Trigonal SrCaO2 from first principles

This crystal was modelled from BaO (P63/mmc) by making a 2 + 2 superlattice of Ba and Sr (0001) planes, then replacing Ba by Ca.

Structure relaxed by HSE06 in our DFT code. Also run on that structure: r2SCAN+rVV10 (VASP). Relaxed separately: r2SCAN (our DFT code) and the machine-learned potential MACE-MPA-0.

Computing times, on virtual CPUs of a shared AMD EPYC server
Method | k-points | One run
HSE06 (our DFT code) | 9×9×2 | 59 s on 2 CPUs
r2SCAN (our DFT code) | 9×9×2 | 30 s on 1 CPU
r2SCAN+rVV10 (VASP) | 9×9×2 | not given
MGGAC (VASP) | 9×9×2 | not given
DSH (VASP) | 5×5×1 | not given
HSE06+BSE (VASP) | 8×8×2 | not given
MACE-MPA-0 | n/a | under 1 s on 1 CPU
One run is the wall time to compute the 8-atom cell from scratch, at fixed geometry with those k-points, plus any analysis of its bands, orbitals and charges, which differs between methods. One run of DSH (VASP) leaves out the run for its permittivity. The time of a method with +BSE in its name includes its semilocal bands and screening, but not the run whose gap it borrows.

Band gap (eV): HSE06 gives 4.62, r2SCAN gives 3.57, r2SCAN+rVV10 gives 3.49
Formation energy (eV/atom): HSE06 gives −2.737, r2SCAN gives −2.958, MACE-MPA-0 gives −2.851
Volume per atom (Å³): HSE06 gives 15.29, r2SCAN gives 15.30, MACE-MPA-0 gives 15.92
Bulk modulus (GPa): MACE-MPA-0 gives 94
Harmonic-mean electron mass (m_e): r2SCAN gives 0.758
Harmonic-mean hole mass (m_e): r2SCAN gives 0.87
Shear modulus (GPa): MACE-MPA-0 gives 48
Debye temperature from elasticity (K): MACE-MPA-0 gives 447

In HSE06 the gap is indirect. The hybrid DSH in the program VASP disagrees on the band gap, giving 6.26 eV. Excitons were added by the Bethe-Salpeter equation (HSE06+BSE, in VASP), on PBEsol bands moved rigidly to the gap of HSE06. In tests, such excitons' binding energies lay up to 35% above those of published calculations. The ions are held still. In a polar crystal their screening weakens the real binding, at times severalfold if it is well under 1 eV. The equation's k-mesh and limited bands can put its refractive index 5% off, or 10% near the absorption edge. HSE06's gap is often 1 to 3 eV too narrow in a wide-gap crystal, and about 1 eV in a thin film, which puts the excitons too low by as much, and an index up to 15% too high. In HSE06+BSE, the lowest direct exciton's binding energy is 0.59 eV and the mean refractive index at 589 nm is 2.07. The binding energy counts from the smallest direct gap, and that exciton is dark or weak.

At 0 K, PBEsol in our DFT code finds no imaginary vibration at the zone centre.

The crystal is trigonal (P-3m1). Its primitive cell in POSCAR format:
SrCaO2
1.0
3.4273 0 0
-1.7136 2.9681 0
0 0 12.0262
O Sr Ca
4 2 2
Direct
0 0 0.9898
0 0 0.5102
0 0 0.25
0 0 0.75
0.6667 0.3333 0.1199
0.3333 0.6667 0.3801
0.6667 0.3333 0.6301
0.3333 0.6667 0.8699

Sr has 6 O at 2.52 Å; Ca has 6 O at 2.45 Å.